Crystal record: Ge3Sb4 (P63/m)

This crystal was derived from Si3N4 (P63/m) by replacing Si by Ge, then replacing N by Sb.

Structure relaxed by PBEsol in our DFT code. Relaxed separately: the machine-learned potential PET-OMat-S.

Computing times, on virtual CPUs of a shared Intel Xeon (Granite Rapids) server
Method | k-points | One run
PBEsol (our DFT code) | 4×4×8 | 2.4 min on 2 CPUs
TPSS (VASP) | 4×4×8 | not given
HSE06 (our DFT code) | 2×2×5 | 3.2 min on 4 CPUs
PET-OMat-S | n/a | under 1 s on 1 CPU
One run is the wall time to compute the 14-atom cell from scratch, at fixed geometry with those k-points, plus any analysis of its bands, orbitals and charges, which differs between methods.

An atom moved by 0.9 Å as the cell relaxed, so its bonds may not be those that it was built with. A machine-learned potential finds that this structure, once disturbed, distorts and gains at least 21 meV per atom.

data_Ge3Sb4
_symmetry_space_group_name_H-M 'P63/m'
_symmetry_Int_Tables_number 176
_cell_length_a 10.986
_cell_length_b 10.986
_cell_length_c 4.361
_cell_angle_alpha 90
_cell_angle_beta 90
_cell_angle_gamma 120
loop_
_atom_site_label
_atom_site_fract_x
_atom_site_fract_y
_atom_site_fract_z
Sb1 0.6667 0.3333 0.25
Sb2 0.0567 0.4218 0.25
Ge1 0.3844 0.2008 0.25

Ge has 4 Sb at 2.69 to 2.73 Å.

At 0 K, PBEsol finds it unstable, with imaginary vibration at the zone centre (down to 59i cm⁻¹). In PBEsol it is unstable against its elements.

Formation energy (eV/atom): PBEsol gives 0.274, PET-OMat-S gives 0.251
Volume per atom (Å³): PBEsol gives 32.56, PET-OMat-S gives 34.05
Bulk modulus (GPa): PET-OMat-S gives 26
Highest TO phonon at Γ (cm⁻¹): PBEsol gives 212, PET-OMat-S gives 201

It has no band gap in PBEsol.